Relaxed structures: PbMgSe2

In PbMgSe2, one Mg atom in 7 was replaced by Ag or Sb. All runs used one cell of 28 atoms, in which the atoms and the lattice relaxed.

Ag substituting for Mg in PbMgSe2 (R-3m), 1 in 7, relaxed in r2SCAN (VASP):
{"group": "R-3", "cell": {"a": 10.864, "c": 20.411}, "sites": [["Ag", "3a", 0, 0, 0], ["Mg", "18f", 0.0474, 0.2391, 0.6663], ["Pb", "3b", 0, 0, 0.5], ["Pb", "18f", 0.0453, 0.2368, 0.1674], ["Se", "6c", 0, 0, 0.2625], ["Se", "18f", 0.0473, 0.2379, 0.4055], ["Se", "18f", 0.0518, 0.2472, 0.9274]]}

Ag substituting for Mg in PbMgSe2 (R-3m), 1 in 7, relaxed in PBEsol (VASP):
{"group": "R-3", "cell": {"a": 10.786, "c": 20.178}, "sites": [["Ag", "3a", 0, 0, 0], ["Mg", "18f", 0.0478, 0.2392, 0.6663], ["Pb", "3b", 0, 0, 0.5], ["Pb", "18f", 0.0449, 0.2371, 0.1674], ["Se", "6c", 0, 0, 0.2622], ["Se", "18f", 0.0475, 0.2381, 0.4057], ["Se", "18f", 0.0501, 0.2431, 0.9276]]}

Sb substituting for Mg in PbMgSe2 (R-3m), 1 in 7, relaxed in r2SCAN (VASP):
{"group": "R-3", "cell": {"a": 10.828, "c": 20.979}, "sites": [["Mg", "18f", 0.044, 0.8095, 0.6666], ["Pb", "3b", 0, 0, 0.5], ["Pb", "18f", 0.0502, 0.8104, 0.1682], ["Sb", "3a", 0, 0, 0], ["Se", "6c", 0, 0, 0.2615], ["Se", "18f", 0.0462, 0.8093, 0.4046], ["Se", "18f", 0.0516, 0.8056, 0.9272]]}

Sb substituting for Mg in PbMgSe2 (R-3m), 1 in 7, relaxed in PBEsol (VASP):
{"group": "R-3", "cell": {"a": 10.758, "c": 20.738}, "sites": [["Mg", "18f", 0.0439, 0.2345, 0.6666], ["Pb", "3b", 0, 0, 0.5], ["Pb", "18f", 0.051, 0.2396, 0.1676], ["Sb", "3a", 0, 0, 0], ["Se", "6c", 0, 0, 0.261], ["Se", "18f", 0.0456, 0.2368, 0.4049], ["Se", "18f", 0.0512, 0.2454, 0.9268]]}
